Monoclinic Re2MoTe6 from first principles

Re2MoTe6 was modelled from Ta2MoTe6 (C2/m) by replacing Ta by Re.

Structure relaxed by r2SCAN+rVV10 in the program VASP. Relaxed separately: vdW-DF2 (VASP).

Computing times, on virtual CPUs of a shared Intel Xeon server
Method | k-points | One run
r2SCAN+rVV10 (VASP) | 8×4×8 | 3.4 min on 8 CPUs
vdW-DF2 (VASP) | 8×4×8 | 4.2 min on 4 CPUs
SCAN (VASP) | 8×4×8 | 9.2 min on 2 CPUs
One run is the wall time to compute the 9-atom cell from scratch, at fixed geometry with those k-points, plus any analysis of its bands, orbitals and charges, which differs between methods.

A machine-learned potential finds that this structure, once disturbed, distorts and gains at least 135 meV per atom. vdW-DF2 is the second nonlocal van der Waals functional, made for molecules. The density of states is a broadened average over interpolated bands, and can be 20% or more from the value at the Fermi level itself.

data_Re2MoTe6
_symmetry_space_group_name_H-M 'C2/m'
_symmetry_Int_Tables_number 12
_cell_length_a 17.489
_cell_length_b 3.462
_cell_length_c 8.168
_cell_angle_alpha 90
_cell_angle_beta 113.77
_cell_angle_gamma 90
loop_
_atom_site_label
_atom_site_fract_x
_atom_site_fract_y
_atom_site_fract_z
Mo1 0 0 0
Te1 0.1668 0 0.0611
Te2 0.1804 0 0.5664
Te3 0.4939 0 0.2643
Re1 0.6459 0 0.285

Property | Method and value
Formation energy (eV/atom) | r2SCAN+rVV10 gives 0.002, vdW-DF2 gives 0.126
Volume per atom (Å³) | r2SCAN+rVV10 gives 25.15, vdW-DF2 gives 29.80
Density of states at E_F (states/eV per atom) | r2SCAN+rVV10 gives 0.61, vdW-DF2 gives 0.97

It has no band gap in r2SCAN+rVV10, and the states at the Fermi level are mainly Re d and Te p. In Quantum ESPRESSO, rev-vdW-DF2 gives a formation energy of 0.080 eV/atom (while in VASP it gives 0.033 eV/atom).